Hf2Ta5C7 (R-3m)

The starting structure is that of TaC (Fm-3m), with 2/7 of the Ta replaced by Hf in one ordered arrangement.

We optimised the atoms and lattice with plane-wave r2SCAN in our DFT code, keeping the symmetry. For comparison we relaxed it with PBEsol (our DFT code), the machine-learned potential MACE-MPA-0 and the hybrid HSE06 (our DFT code).

Computing times, on virtual CPUs of a shared AMD EPYC server
Method | k-points | One run
r2SCAN (our DFT code) | 11×11×11 | 2.3 min on 2 CPUs
r2SCAN (VASP) | 11×11×11 | not given
PBEsol (our DFT code) | 11×11×11 | 2 min on 1 CPU
r2SCAN-L (VASP) | 11×11×11 | not given
r2SCAN+rVV10 (VASP) | 11×11×11 | not given
HSE06 (our DFT code) | 10×10×10 | 59 s on 16 CPUs
HISS (our DFT code) | 10×10×10 | 56 s on 16 CPUs
MACE-MPA-0 | n/a | under 1 s on 1 CPU
One run is the wall time to compute the 14-atom cell from scratch, at fixed geometry with those k-points, plus any analysis of its bands, orbitals and charges, which differs between methods.

The formation energy's elemental references include diamond-cubic C. HSE06 tends to make a metal's bands too wide and its moments too large, so a GGA is often nearer to measurement. The density of states is a broadened average over interpolated bands, and can be 20% or more from the value at the Fermi level itself. The k-mesh alone can make changes of about 3% in the density of states, so its trend here is hardly resolved.

The crystal is trigonal (R-3m). Its primitive cell in fractional coordinates:
a, b, c = 3.186, 3.186, 18.332 Å; α, β, γ = 94.99°, 94.99°, 60°
C 0.43 0.43 0.2899
C 0.7132 0.7132 0.1397
C 0 0 0
C 0.2868 0.2868 0.8603
C 0.57 0.57 0.7101
C 0.8567 0.8567 0.57
C 0.1433 0.1433 0.43
Hf 0.0717 0.0717 0.215
Hf 0.9283 0.9283 0.785
Ta 0.7865 0.7865 0.3595
Ta 0.3565 0.3565 0.0696
Ta 0.6435 0.6435 0.9304
Ta 0.2135 0.2135 0.6405
Ta 0.5 0.5 0.5

Formation energy (eV/atom): r2SCAN gives −0.881, PBEsol gives −0.801, MACE-MPA-0 gives −0.791, HSE06 gives −0.864
Bulk modulus (GPa): MACE-MPA-0 gives 357
Density of states within 0.4 eV of E_F (states/eV per atom): r2SCAN gives 0.27, PBEsol gives 0.28, HSE06 gives 0.22

At 0 K, MACE-MPA-0 finds no imaginary vibration in a supercell of 56 atoms.